Crystal record: CoPt3Ni2Cu6 (Pmm2)

The starting structure is that of NiCu (P-6m2), with 1/2 of the Ni replaced by Pt and 1/6 of the Ni replaced by Co in one ordered arrangement.

How was it computed?
We optimised the atoms and lattice with plane-wave PBEsol in VASP, keeping the symmetry. For comparison we relaxed it with the machine-learned potential PET-OMat-S.

Computing times, on virtual CPUs of a shared server
Method | k-points | One run
PBEsol (VASP) | 12×3×7 | 3.7 min on 16 CPUs
PET-OMat-S | n/a | under 1 s on 1 CPU
One run is the wall time to compute the 12-atom cell from scratch, at fixed geometry with those k-points, plus any analysis of its bands, orbitals and charges, which differs between methods.

The density of states is a broadened average over interpolated bands, and can be 20% or more from the value at the Fermi level itself. The spins were started parallel, and another order may lie lower.

Where are the atoms?
data_CoPt3Ni2Cu6
_symmetry_space_group_name_H-M 'Pmm2'
_symmetry_Int_Tables_number 25
_cell_length_a 2.625
_cell_length_b 12.713
_cell_length_c 4.384
_cell_angle_alpha 90
_cell_angle_beta 90
_cell_angle_gamma 90
loop_
_atom_site_label
_atom_site_fract_x
_atom_site_fract_y
_atom_site_fract_z
Co1 0 0 0.664
Ni1 0.5 0.3345 0.1592
Cu1 0 0.1707 0.0115
Cu2 0 0.5 0.0058
Cu3 0.5 0.1638 0.5109
Cu4 0.5 0.5 0.4921
Pt1 0.5 0 0.1593
Pt2 0 0.3333 0.6579

What is known of its stability?
At 0 K, PET-OMat-S finds no imaginary vibration at the zone centre.

What does the calculation predict?
Formation energy (eV/atom): PBEsol gives −0.043, PET-OMat-S gives −0.054
Spin moment per atom (μB): PBEsol gives 0.15
Volume per atom (Å³): PBEsol gives 12.19, PET-OMat-S gives 12.64
Bulk modulus (GPa): PET-OMat-S gives 173
Density of states within 0.4 eV of E_F (states/eV per atom): PBEsol gives 0.82

It has no band gap in PBEsol, and the states at the Fermi level are mainly Co d, Ni d and Pt d.